Relaxed structures: KHS

Biaxial strain was applied to KHS in the (001) plane. Positive strain is tensile. The atoms and the rest of the lattice relaxed, so that the only stress is the imposed one.

KHS (P21/m), relaxed in PBEsol+D3 (GPAW):
{"group": "P2_1/m", "cell": {"a": 4.207, "b": 4.89, "c": 6.469, "beta": 102.18}, "sites": [["H", "2e", 0.4553, 0.75, 0.0986], ["K", "2e", 0.2401, 0.25, 0.2645], ["S", "2e", 0.254, 0.25, 0.761]]}

KHS (P21/m), relaxed in BEEF-vdW (VASP):
{"group": "P2_1/m", "cell": {"a": 4.466, "b": 5.037, "c": 6.741, "beta": 100.42}, "sites": [["H", "2e", 0.4839, 0.75, 0.1145], ["K", "2e", 0.2344, 0.25, 0.2616], ["S", "2e", 0.2529, 0.25, 0.7529]]}

KHS (P21/m), relaxed in r2SCAN+D3(BJ) (our DFT code):
{"group": "P2_1/m", "cell": {"a": 4.282, "b": 4.901, "c": 6.519, "beta": 101.17}, "sites": [["H", "2e", 0.4649, 0.75, 0.1042], ["K", "2e", 0.2372, 0.25, 0.2625], ["S", "2e", 0.2569, 0.25, 0.7584]]}

KHS (P21/m), relaxed in LDA (CP2K) (doubtful: it relaxed to a cell whose proportions differ from the given one's by over 8%):
{"group": "P2_1/m", "cell": {"a": 3.986, "b": 4.95, "c": 6.343, "beta": 99.51}, "sites": [["H", "2e", 0.4294, 0.75, 0.1194], ["K", "2e", 0.2402, 0.25, 0.2651], ["S", "2e", 0.2526, 0.25, 0.7628]]}

KHS (P21/m), -2.4% biaxial strain in the (001) plane, relaxed in r2SCAN (our DFT code):
{"group": "P2_1/m", "cell": {"a": 4.25, "b": 4.809, "c": 6.636, "beta": 100.5}, "sites": [["H", "2e", 0.4664, 0.75, 0.1037], ["K", "2e", 0.2382, 0.25, 0.2646], ["S", "2e", 0.2584, 0.25, 0.7591]]}

KHS (P21/m), -2.4% biaxial strain in the (001) plane, relaxed in PBEsol (our DFT code):
{"group": "P2_1/m", "cell": {"a": 4.199, "b": 4.759, "c": 6.571, "beta": 101.03}, "sites": [["H", "2e", 0.4584, 0.75, 0.0964], ["K", "2e", 0.2378, 0.25, 0.2664], ["S", "2e", 0.2594, 0.25, 0.7618]]}

KHS (P21/m), -2.4% biaxial strain in the (001) plane, relaxed in PBEsol+D3 (GPAW):
{"group": "P2_1/m", "cell": {"a": 4.12, "b": 4.761, "c": 6.514, "beta": 102.12}, "sites": [["H", "2e", 0.4515, 0.75, 0.0957], ["K", "2e", 0.245, 0.25, 0.2674], ["S", "2e", 0.2539, 0.25, 0.7628]]}

KHS (P21/m), -2.4% biaxial strain in the (001) plane, relaxed in BEEF-vdW (VASP):
{"group": "P2_1/m", "cell": {"a": 4.36, "b": 4.915, "c": 6.804, "beta": 100.4}, "sites": [["H", "2e", 0.4806, 0.75, 0.1112], ["K", "2e", 0.2376, 0.25, 0.2639], ["S", "2e", 0.2543, 0.25, 0.7534]]}

KHS (P21/m), -2.4% biaxial strain in the (001) plane, relaxed in LDA (CP2K) (doubtful: it relaxed to a cell whose proportions differ from the given one's by over 8%):
{"group": "P2_1/m", "cell": {"a": 3.891, "b": 4.831, "c": 6.38, "beta": 98.92}, "sites": [["H", "2e", 0.4225, 0.75, 0.1171], ["K", "2e", 0.2435, 0.25, 0.2686], ["S", "2e", 0.2537, 0.25, 0.7659]]}

KHS (P21/m), -1.2% biaxial strain in the (001) plane, relaxed in r2SCAN (our DFT code):
{"group": "P2_1/m", "cell": {"a": 4.302, "b": 4.868, "c": 6.612, "beta": 100.7}, "sites": [["H", "2e", 0.4688, 0.75, 0.1044], ["K", "2e", 0.2368, 0.25, 0.2633], ["S", "2e", 0.258, 0.25, 0.7584]]}

KHS (P21/m), -1.2% biaxial strain in the (001) plane, relaxed in PBEsol (our DFT code):
{"group": "P2_1/m", "cell": {"a": 4.251, "b": 4.818, "c": 6.545, "beta": 101.25}, "sites": [["H", "2e", 0.461, 0.75, 0.0971], ["K", "2e", 0.2362, 0.25, 0.2649], ["S", "2e", 0.259, 0.25, 0.7608]]}

KHS (P21/m), -1.2% biaxial strain in the (001) plane, relaxed in PBEsol+D3 (GPAW):
{"group": "P2_1/m", "cell": {"a": 4.17, "b": 4.82, "c": 6.492, "beta": 102.25}, "sites": [["H", "2e", 0.4543, 0.75, 0.0964], ["K", "2e", 0.2424, 0.25, 0.2658], ["S", "2e", 0.2542, 0.25, 0.7617]]}

KHS (P21/m), -1.2% biaxial strain in the (001) plane, relaxed in BEEF-vdW (VASP):
{"group": "P2_1/m", "cell": {"a": 4.413, "b": 4.975, "c": 6.772, "beta": 100.43}, "sites": [["H", "2e", 0.4822, 0.75, 0.1128], ["K", "2e", 0.236, 0.25, 0.2626], ["S", "2e", 0.2537, 0.25, 0.7531]]}

KHS (P21/m), -1.2% biaxial strain in the (001) plane, relaxed in LDA (CP2K) (doubtful: it relaxed to a cell whose proportions differ from the given one's by over 8%):
{"group": "P2_1/m", "cell": {"a": 3.939, "b": 4.891, "c": 6.361, "beta": 99.23}, "sites": [["H", "2e", 0.426, 0.75, 0.1184], ["K", "2e", 0.2419, 0.25, 0.2667], ["S", "2e", 0.2531, 0.25, 0.7641]]}

KHS (P21/m), +1.2% biaxial strain in the (001) plane, relaxed in r2SCAN (our DFT code):
{"group": "P2_1/m", "cell": {"a": 4.407, "b": 4.987, "c": 6.565, "beta": 100.97}, "sites": [["H", "2e", 0.4732, 0.75, 0.1062], ["K", "2e", 0.2338, 0.25, 0.2614], ["S", "2e", 0.257, 0.25, 0.7575]]}

KHS (P21/m), +1.2% biaxial strain in the (001) plane, relaxed in PBEsol (our DFT code):
{"group": "P2_1/m", "cell": {"a": 4.354, "b": 4.935, "c": 6.498, "beta": 101.55}, "sites": [["H", "2e", 0.4661, 0.75, 0.0988], ["K", "2e", 0.2327, 0.25, 0.2628], ["S", "2e", 0.2577, 0.25, 0.7596]]}

KHS (P21/m), +1.2% biaxial strain in the (001) plane, relaxed in PBEsol+D3 (GPAW):
{"group": "P2_1/m", "cell": {"a": 4.271, "b": 4.937, "c": 6.45, "beta": 102.29}, "sites": [["H", "2e", 0.4588, 0.75, 0.098], ["K", "2e", 0.2365, 0.25, 0.2634], ["S", "2e", 0.2549, 0.25, 0.7606]]}

KHS (P21/m), +1.2% biaxial strain in the (001) plane, relaxed in BEEF-vdW (VASP):
{"group": "P2_1/m", "cell": {"a": 4.521, "b": 5.096, "c": 6.71, "beta": 100.41}, "sites": [["H", "2e", 0.4856, 0.75, 0.1165], ["K", "2e", 0.2324, 0.25, 0.2606], ["S", "2e", 0.2519, 0.25, 0.7528]]}

KHS (P21/m), +1.2% biaxial strain in the (001) plane, relaxed in LDA (CP2K) (doubtful: it relaxed to a cell whose proportions differ from the given one's by over 8%):
{"group": "P2_1/m", "cell": {"a": 4.034, "b": 5.01, "c": 6.325, "beta": 99.76}, "sites": [["H", "2e", 0.4327, 0.75, 0.1204], ["K", "2e", 0.2383, 0.25, 0.2639], ["S", "2e", 0.2521, 0.25, 0.7618]]}

KHS (P21/m), +2.4% biaxial strain in the (001) plane, relaxed in r2SCAN (our DFT code):
{"group": "P2_1/m", "cell": {"a": 4.459, "b": 5.046, "c": 6.542, "beta": 101.07}, "sites": [["H", "2e", 0.4754, 0.75, 0.1069], ["K", "2e", 0.2318, 0.25, 0.2605], ["S", "2e", 0.2565, 0.25, 0.7574]]}

KHS (P21/m), +2.4% biaxial strain in the (001) plane, relaxed in PBEsol (our DFT code):
{"group": "P2_1/m", "cell": {"a": 4.406, "b": 4.993, "c": 6.472, "beta": 101.63}, "sites": [["H", "2e", 0.4685, 0.75, 0.0999], ["K", "2e", 0.2305, 0.25, 0.2619], ["S", "2e", 0.2568, 0.25, 0.7594]]}

KHS (P21/m), +2.4% biaxial strain in the (001) plane, relaxed in PBEsol+D3 (GPAW):
{"group": "P2_1/m", "cell": {"a": 4.322, "b": 4.996, "c": 6.429, "beta": 102.31}, "sites": [["H", "2e", 0.4612, 0.75, 0.0989], ["K", "2e", 0.2336, 0.25, 0.2625], ["S", "2e", 0.2549, 0.25, 0.7603]]}

KHS (P21/m), +2.4% biaxial strain in the (001) plane, relaxed in BEEF-vdW (VASP):
{"group": "P2_1/m", "cell": {"a": 4.575, "b": 5.156, "c": 6.68, "beta": 100.37}, "sites": [["H", "2e", 0.4874, 0.75, 0.1187], ["K", "2e", 0.2302, 0.25, 0.2597], ["S", "2e", 0.2507, 0.25, 0.7528]]}

KHS (P21/m), +2.4% biaxial strain in the (001) plane, relaxed in r2SCAN+D3(BJ) (our DFT code):
{"group": "P2_1/m", "cell": {"a": 4.387, "b": 5.017, "c": 6.481, "beta": 101.47}, "sites": [["H", "2e", 0.4696, 0.75, 0.1054], ["K", "2e", 0.2336, 0.25, 0.2607], ["S", "2e", 0.2564, 0.25, 0.7576]]}

KHS (P21/m), +2.4% biaxial strain in the (001) plane, relaxed in LDA (CP2K) (doubtful: it relaxed to a cell whose proportions differ from the given one's by over 8%):
{"group": "P2_1/m", "cell": {"a": 4.082, "b": 5.069, "c": 6.307, "beta": 99.97}, "sites": [["H", "2e", 0.4359, 0.75, 0.1212], ["K", "2e", 0.236, 0.25, 0.2628], ["S", "2e", 0.2516, 0.25, 0.7611]]}

KHS (P21/m), +2.4% biaxial strain in the (001) plane, other dimensions held, relaxed in r2SCAN (our DFT code):
{"group": "P2_1/m", "cell": {"a": 4.459, "b": 5.046, "c": 6.594, "beta": 101.15}, "sites": [["H", "2e", 0.4765, 0.75, 0.1071], ["K", "2e", 0.2325, 0.25, 0.2608], ["S", "2e", 0.2562, 0.25, 0.7571]]}

KHS (P21/m), +2.4% biaxial strain in the (001) plane, other dimensions held, relaxed in PBEsol (our DFT code):
{"group": "P2_1/m", "cell": {"a": 4.406, "b": 4.993, "c": 6.527, "beta": 101.68}, "sites": [["H", "2e", 0.4697, 0.75, 0.1004], ["K", "2e", 0.2313, 0.25, 0.2621], ["S", "2e", 0.2565, 0.25, 0.7591]]}

KHS (P21/m), +2.4% biaxial strain in the (001) plane, other dimensions held, relaxed in PBEsol+D3 (GPAW):
{"group": "P2_1/m", "cell": {"a": 4.322, "b": 4.996, "c": 6.477, "beta": 102.52}, "sites": [["H", "2e", 0.4622, 0.75, 0.0988], ["K", "2e", 0.2343, 0.25, 0.2626], ["S", "2e", 0.2544, 0.25, 0.7599]]}

KHS (P21/m), +2.4% biaxial strain in the (001) plane, other dimensions held, relaxed in BEEF-vdW (VASP):
{"group": "P2_1/m", "cell": {"a": 4.574, "b": 5.156, "c": 6.747, "beta": 100.71}, "sites": [["H", "2e", 0.4887, 0.75, 0.1177], ["K", "2e", 0.2308, 0.25, 0.2602], ["S", "2e", 0.2506, 0.25, 0.7524]]}

KHS (P21/m), +2.4% biaxial strain in the (001) plane, other dimensions held, relaxed in LDA (CP2K) (doubtful: it relaxed to a cell whose proportions differ from the given one's by over 8%):
{"group": "P2_1/m", "cell": {"a": 4.082, "b": 5.069, "c": 6.348, "beta": 99.78}, "sites": [["H", "2e", 0.4363, 0.75, 0.1224], ["K", "2e", 0.2361, 0.25, 0.263], ["S", "2e", 0.2516, 0.25, 0.761]]}
